Relaxed structures: LaCuOS

In LaCuOS, every S atom was replaced by Se or Te. Each began in the structure of LaCuOS, and the atoms and the lattice relaxed within its symmetry.

LaCuOS (P4/nmm), relaxed in AM05 (SIESTA):
{"group": "P4/nmm", "origin": 2, "cell": {"a": 3.955, "c": 8.347}, "sites": [["Cu", "2b", 0.25, 0.75, 0.5], ["La", "2c", 0.25, 0.25, 0.8481], ["O", "2a", 0.25, 0.75, 0], ["S", "2c", 0.25, 0.25, 0.3395]]}

LaCuOSe (P4/nmm), relaxed in AM05 (SIESTA):
{"group": "P4/nmm", "origin": 2, "cell": {"a": 4.038, "c": 8.643}, "sites": [["Cu", "2b", 0.25, 0.75, 0.5], ["La", "2c", 0.25, 0.25, 0.8572], ["O", "2a", 0.25, 0.75, 0], ["Se", "2c", 0.25, 0.25, 0.3295]]}

LaCuOSe (P4/nmm), held on the lattice of LaCuOS, relaxed in r2SCAN (VASP):
{"group": "P4/nmm", "origin": 2, "cell": {"a": 3.977, "c": 8.53}, "sites": [["Cu", "2b", 0.25, 0.75, 0.5], ["La", "2c", 0.25, 0.25, 0.8546], ["O", "2a", 0.25, 0.75, 0], ["Se", "2c", 0.25, 0.25, 0.3299]]}
